Computed properties of Rb2OsO4 (I-42m)

The starting structure is a calculated one from the Alexandria database (agm003440315).

How was it computed?
HSE06: hybrid DFT (VASP), gave the structure
r2SCAN: meta-GGA DFT (VASP), relaxed for itself
MACE-MPA-0: machine-learned potential, relaxed for itself

Computing times, on virtual CPUs of a shared Intel Xeon server
Method | k-points | One run
HSE06 (VASP) | 2×2×2 | not given
r2SCAN (VASP) | 6×6×6 | not given
MS2 (GPAW) | 6×6×6 | 5.8 min on 6 CPUs
OFR2 (VASP) | 6×6×6 | not given
PBEsol0 (VASP) | 3×3×3 | not given
MACE-MPA-0 | n/a | under 1 s on 1 CPU
One run is the wall time to compute the 7-atom cell from scratch, at fixed geometry with those k-points, plus any analysis of its bands, orbitals and charges, which differs between methods. Semilocal runs correct the energies, forces and stresses of HSE06 (VASP) and PBEsol0 (VASP) for a coarse k-mesh, and a single run's time leaves them out.

Spin-orbit coupling is left out of the properties listed below, though the crystal holds Os. The HSE06 k-mesh is coarse, which can put its gap about 0.1 eV off.

Where are the atoms?
data_Rb2OsO4
_symmetry_space_group_name_H-M 'I-42m'
_symmetry_Int_Tables_number 121
_cell_length_a 6.593
_cell_length_b 6.593
_cell_length_c 8.321
_cell_angle_alpha 90
_cell_angle_beta 90
_cell_angle_gamma 90
loop_
_atom_site_label
_atom_site_fract_x
_atom_site_fract_y
_atom_site_fract_z
O1 0.1804 0.1804 0.0694
Rb1 0 0.5 0.25
Os1 0 0 0

Rb has 4 O at 2.85 Å; Os has 4 O at 1.78 Å.

What is known of its stability?
At 0 K, PBEsol in the program VASP finds no imaginary vibration at the zone centre, though MACE-MPA-0 finds almost no stiffness against one strain.

What does the calculation predict?
Property | HSE06 | r2SCAN | MACE-MPA-0
Band gap (eV) | 2.52 | 1.69 | n/a
Formation energy (eV/atom) | −1.271 | −1.455 | −1.515
Volume per atom (Å³) | 25.83 | 24.79 | 26.05
Bulk modulus (GPa) | 15 | 16 | n/a
Harmonic-mean electron mass (m_e) | n/a | 3.242 | n/a
Shear modulus (GPa) | 3 | 3 | n/a

In HSE06 the gap is indirect; the conduction edge is mainly Os d and O p. Local-orbital LDA in the program SIESTA disagrees on the volume per atom, giving 22.37 Å³. The hybrid PBEsol0 in the program VASP disagrees on the band gap, giving 3.34 eV.